Relaxed structures: GaNbC2

In GaNbC2, every Ga atom was replaced by Al or In. Each began in the structure of GaNbC2, and the atoms and the lattice relaxed within its symmetry.

InNbC2 (P63mc), relaxed in PBEsol (GPAW) (doubtful):
{"group": "P6_3mc", "cell": {"a": 3.558, "c": 10.936}, "sites": [["C", "2a", 0, 0, 0.0108], ["C", "2b", "1/3", "2/3", 0.2335], ["In", "2b", "1/3", "2/3", 0.4429], ["Nb", "2a", 0, 0, 0.1887]]}

AlNbC2 (P63mc), held on the lattice of GaNbC2, relaxed in PBEsol (GPAW):
{"group": "P6_3mc", "cell": {"a": 3.455, "c": 10.289}, "sites": [["Al", "2b", "1/3", "2/3", 0.446], ["C", "2a", 0, 0, 0.4963], ["C", "2b", "1/3", "2/3", 0.2434], ["Nb", "2a", 0, 0, 0.1904]]}
